Relaxed structures: Ag5F4Br

In Ag5F4Br, a fraction x of the Ag atoms was replaced by Na. Every composition used one cell of 10 atoms with 5 of these sites, and the atoms and the lattice relaxed.

Ag5F4Br (I4/m), relaxed in r2SCAN+D3(BJ) (our DFT code):
{"group": "I4/m", "cell": {"a": 7.892, "c": 5.154}, "sites": [["Ag", "2a", 0, 0, 0], ["Ag", "8h", 0.1095, 0.6646, 0.5], ["Br", "2b", 0, 0, 0.5], ["F", "8h", 0.1158, 0.7013, 0]]}

Ag5F4Br (I4/m), relaxed in LDA (CP2K):
{"group": "I4/m", "cell": {"a": 7.722, "c": 5.047}, "sites": [["Ag", "2a", 0, 0, 0], ["Ag", "8h", 0.0986, 0.6503, 0.5], ["Br", "2b", 0, 0, 0.5], ["F", "8h", 0.1321, 0.7162, 0]]}

Na2Ag3F4Br (Cm), unstable to distortion according to a learned potential, relaxed in PBEsol (our DFT code):
{"group": "Cm", "cell": {"a": 10.826, "b": 5.418, "c": 7.24, "beta": 130.84}, "sites": [["Ag", "2a", 0.1037, 0.5, 0.4559], ["Ag", "2a", 0.1799, 0, 0.7683], ["Ag", "2a", 0.3789, 0, 0.5674], ["Br", "2a", 0.4938, 0, 0.0122], ["F", "2a", 0.0824, 0, 0.3629], ["F", "2a", 0.2397, 0.5, 0.8445], ["F", "2a", 0.2778, 0, 0.1865], ["F", "2a", 0.4125, 0.5, 0.5981], ["Na", "2a", 0.0019, 0, 0.9848], ["Na", "2a", 0.3293, 0.5, 0.2194]]}

Na2Ag3F4Br (Cm), unstable to distortion according to a learned potential, relaxed in HSE06 (our DFT code):
{"group": "Cm", "cell": {"a": 11.086, "b": 5.58, "c": 7.416, "beta": 131.15}, "sites": [["Ag", "2a", 0.1294, 0.5, 0.8166], ["Ag", "2a", 0.3193, 0.5, 0.4198], ["Ag", "2a", 0.3758, 0, 0.2085], ["Br", "2a", 0.004, 0.5, 0.0132], ["F", "2a", 0.0911, 0, 0.7777], ["F", "2a", 0.2316, 0.5, 0.6436], ["F", "2a", 0.2596, 0, 0.36], ["F", "2a", 0.4196, 0.5, 0.212], ["Na", "2a", 0.1699, 0, 0.5567], ["Na", "2a", 0.4998, 0.5, 0.992]]}

Na2Ag3F4Br (Cm), unstable to distortion according to a learned potential, relaxed in LDA (CP2K):
{"group": "Cm", "cell": {"a": 10.532, "b": 5.217, "c": 7.125, "beta": 130.4}, "sites": [["Ag", "2a", 0.108, 0.5, 0.4641], ["Ag", "2a", 0.1717, 0, 0.7629], ["Ag", "2a", 0.3838, 0, 0.563], ["Br", "2a", 0.4952, 0, 0.0121], ["F", "2a", 0.0874, 0, 0.3664], ["F", "2a", 0.2446, 0.5, 0.8556], ["F", "2a", 0.276, 0, 0.1763], ["F", "2a", 0.3987, 0.5, 0.5906], ["Na", "2a", 0.0033, 0, 0.9857], ["Na", "2a", 0.3312, 0.5, 0.2233]]}

Na3Ag2F4Br (Cm), unstable to distortion according to a learned potential, relaxed in PBEsol (our DFT code):
{"group": "Cm", "cell": {"a": 10.873, "b": 5.238, "c": 7.717, "beta": 133.23}, "sites": [["Ag", "2a", 0.3197, 0.5, 0.4099], ["Ag", "2a", 0.3863, 0, 0.2385], ["Br", "2a", 0.0046, 0.5, 0.0419], ["F", "2a", 0.0865, 0, 0.77], ["F", "2a", 0.2042, 0.5, 0.6119], ["F", "2a", 0.3354, 0, 0.4704], ["F", "2a", 0.3998, 0.5, 0.171], ["Na", "2a", 0.1257, 0.5, 0.807], ["Na", "2a", 0.1637, 0, 0.538], ["Na", "2a", 0.4741, 0.5, 0.9413]]}

Na3Ag2F4Br (Cm), unstable to distortion according to a learned potential, relaxed in r2SCAN+D3(BJ) (our DFT code):
{"group": "Cm", "cell": {"a": 10.868, "b": 5.113, "c": 7.734, "beta": 133.42}, "sites": [["Ag", "2a", 0.3263, 0.5, 0.4199], ["Ag", "2a", 0.3768, 0, 0.227], ["Br", "2a", 0.0085, 0.5, 0.037], ["F", "2a", 0.0965, 0, 0.7847], ["F", "2a", 0.1976, 0.5, 0.6048], ["F", "2a", 0.3385, 0, 0.4794], ["F", "2a", 0.3995, 0.5, 0.1697], ["Na", "2a", 0.1254, 0.5, 0.806], ["Na", "2a", 0.1645, 0, 0.5387], ["Na", "2a", 0.4665, 0.5, 0.9327]]}

Na3Ag2F4Br (Cm), unstable to distortion according to a learned potential, relaxed in HSE06 (our DFT code):
{"group": "Cm", "cell": {"a": 11.028, "b": 5.404, "c": 7.85, "beta": 134.31}, "sites": [["Ag", "2a", 0.3203, 0.5, 0.4255], ["Ag", "2a", 0.3835, 0, 0.2202], ["Br", "2a", 0.0047, 0.5, 0.0249], ["F", "2a", 0.0917, 0, 0.785], ["F", "2a", 0.2067, 0.5, 0.6192], ["F", "2a", 0.3229, 0, 0.4444], ["F", "2a", 0.4015, 0.5, 0.1768], ["Na", "2a", 0.122, 0.5, 0.7993], ["Na", "2a", 0.1666, 0, 0.5385], ["Na", "2a", 0.4804, 0.5, 0.9662]]}

Na4AgF4Br (Cm), unstable to distortion according to a learned potential, relaxed in PBEsol (our DFT code):
{"group": "Cm", "cell": {"a": 10.9, "b": 5.268, "c": 7.512, "beta": 131.96}, "sites": [["Ag", "2a", 0.3823, 0, 0.2125], ["Br", "2a", 0.4901, 0, 0.0041], ["F", "2a", 0.088, 0, 0.7732], ["F", "2a", 0.2266, 0.5, 0.6252], ["F", "2a", 0.2808, 0, 0.383], ["F", "2a", 0.394, 0.5, 0.2069], ["Na", "2a", 0.0042, 0, 0.9874], ["Na", "2a", 0.1477, 0.5, 0.8231], ["Na", "2a", 0.1625, 0, 0.5453], ["Na", "2a", 0.3238, 0.5, 0.4394]]}

Na4AgF4Br (Cm), unstable to distortion according to a learned potential, relaxed in HSE06 (our DFT code):
{"group": "Cm", "cell": {"a": 10.992, "b": 5.338, "c": 7.553, "beta": 131.61}, "sites": [["Ag", "2a", 0.3854, 0, 0.217], ["Br", "2a", 0.4898, 0, 0.9982], ["F", "2a", 0.086, 0, 0.769], ["F", "2a", 0.2265, 0.5, 0.627], ["F", "2a", 0.2695, 0, 0.3703], ["F", "2a", 0.3955, 0.5, 0.2122], ["Na", "2a", 0.0056, 0, 0.9859], ["Na", "2a", 0.1569, 0.5, 0.8345], ["Na", "2a", 0.1621, 0, 0.545], ["Na", "2a", 0.3225, 0.5, 0.4408]]}

Na4AgF4Br (Cm), unstable to distortion according to a learned potential, relaxed in LDA (CP2K):
{"group": "Cm", "cell": {"a": 10.694, "b": 5.062, "c": 7.424, "beta": 133.17}, "sites": [["Ag", "2a", 0.3876, 0, 0.2251], ["Br", "2a", 0.4887, 0, 0.0016], ["F", "2a", 0.0913, 0, 0.7752], ["F", "2a", 0.223, 0.5, 0.6182], ["F", "2a", 0.2889, 0, 0.4014], ["F", "2a", 0.3896, 0.5, 0.2019], ["Na", "2a", 0.0079, 0, 0.9853], ["Na", "2a", 0.1397, 0.5, 0.8109], ["Na", "2a", 0.1599, 0, 0.5418], ["Na", "2a", 0.3234, 0.5, 0.4385]]}

Na5F4Br (I4/m), unstable to distortion according to a learned potential, relaxed in PBEsol (our DFT code):
{"group": "I4/m", "cell": {"a": 7.751, "c": 5.151}, "sites": [["Br", "2b", 0, 0, 0.5], ["F", "8h", 0.1057, 0.696, 0], ["Na", "2a", 0, 0, 0], ["Na", "8h", 0.1248, 0.6695, 0.5]]}

Na5F4Br (I4/m), unstable to distortion according to a learned potential, relaxed in r2SCAN+D3(BJ) (our DFT code):
{"group": "I4/m", "cell": {"a": 7.666, "c": 5.073}, "sites": [["Br", "2b", 0, 0, 0.5], ["F", "8h", 0.1067, 0.6952, 0], ["Na", "2a", 0, 0, 0], ["Na", "8h", 0.1237, 0.669, 0.5]]}

Na5F4Br (I4/m), unstable to distortion according to a learned potential, relaxed in HSE06 (our DFT code):
{"group": "I4/m", "cell": {"a": 7.781, "c": 5.185}, "sites": [["Br", "2b", 0, 0, 0.5], ["F", "8h", 0.1047, 0.6964, 0], ["Na", "2a", 0, 0, 0], ["Na", "8h", 0.1256, 0.6695, 0.5]]}

Na5F4Br (I4/m), unstable to distortion according to a learned potential, relaxed in LDA (CP2K):
{"group": "I4/m", "cell": {"a": 7.566, "c": 5.006}, "sites": [["Br", "2b", 0, 0, 0.5], ["F", "8h", 0.108, 0.6955, 0], ["Na", "2a", 0, 0, 0], ["Na", "8h", 0.1258, 0.6678, 0.5]]}
